Computed properties of MnZnS2 (P-4m2)

This crystal was modelled from MnCoSe2 (P-4m2) by replacing Co by Zn, then replacing Se by S.

How was it computed?
Structure relaxed by r2SCAN+rVV10 in our DFT code. Also run on that structure: the hybrid HSE06 (VASP). Relaxed separately: rVV10 (VASP).

Computing times, on virtual CPUs of a shared AMD EPYC server
Method | k-points | One run
r2SCAN+rVV10 (our DFT code) | 5×5×5 | 53 s on 1 CPU
rVV10 (VASP) | 5×5×5 | not given
r2SCAN+SOC (VASP) | 5×5×5 | not given
r2SCAN (GPAW) | 5×5×5 | not given
MGGAC (VASP) | 5×5×5 | not given
B1WC (VASP) | 3×3×3 | not given
HSE06 (VASP) | 3×3×3 | not given
HSE06+BSE (VASP) | 5×5×5 | not given
PBEsol+DMFT (w2dynamics) | 10×10×10 | not given
One run is the wall time to compute the 8-atom cell from scratch, at fixed geometry with those k-points, plus any analysis of its bands, orbitals and charges, which differs between methods. The time of a method with +BSE in its name includes its semilocal bands and screening, but not the run whose gap it borrows. DMFT's k-points and times are for primitive cells, which can have fewer atoms, and one run covers its bands and all the iterations of its loop.

The formation energy's elemental references include antiferromagnetic fcc Mn and the S8 molecule. Bulk MnZnS2 was computed with one antiparallel order, which can lower its symmetry. At its relaxed geometry under rVV10, the parallel order ends about 275 meV per magnetic atom higher, and no other order was tried.

What does the calculation predict?
Property | r2SCAN+rVV10 | HSE06 | rVV10
Band gap (eV) | 1.97 | 2.93 | 1.33
Formation energy (eV/atom) | −0.901 | n/a | −0.606
Volume per atom (Å³) | 19.74 | n/a | 20.18
Harmonic-mean electron mass (m_e) | 0.273 | n/a | n/a

In r2SCAN+rVV10 the gap is indirect; the valence edge is mainly S p and Mn d. Local-orbital LDA in the program SIESTA disagrees on the harmonic-mean electron mass, giving 0.823 m_e. Dynamical mean-field theory (PBEsol+DMFT in w2dynamics; U = 6 eV and J = 0.76 eV on Mn d; a static U of 3 eV on S p) describes the paramagnet at 600 K. Such results depend on U and J, and a gap is typically 0.6 eV off. The paramagnet is an insulator, whose gap is set by a wide band with few states. It has a gap of about 1.7 eV and unscreened d moments of up to 4.7 μB. Excitons were added by the Bethe-Salpeter equation (HSE06+BSE, in VASP), on r2SCAN bands moved rigidly to the gap of HSE06. The equation's k-mesh and limited bands can put its refractive index 5% off, or 10% near the absorption edge. HSE06's gap is often 1 to 3 eV too narrow in a wide-gap crystal, and about 1 eV in a thin film, which puts the excitons too low by as much, and an index up to 15% too high. In HSE06+BSE, the mean refractive index at 589 nm is 2.71.

What is known of its stability?
At 0 K, r2SCAN+rVV10 finds no imaginary vibration at the zone centre.

Where are the atoms?
The crystal is tetragonal (P-4m2). Its 8-atom cell in fractional coordinates:
a, b, c = 5.809, 5.809, 6.226 Å; α, β, γ = 62.19°, 62.19°, 90°
Mn 0.5 0 0
Mn 0 0.5 0
Zn 0 0 0
Zn 0.5 0.5 0
S 0.8827 0.3827 0.7345
S 0.1173 0.1173 0.2655
S 0.3827 0.8827 0.7345
S 0.6173 0.6173 0.2655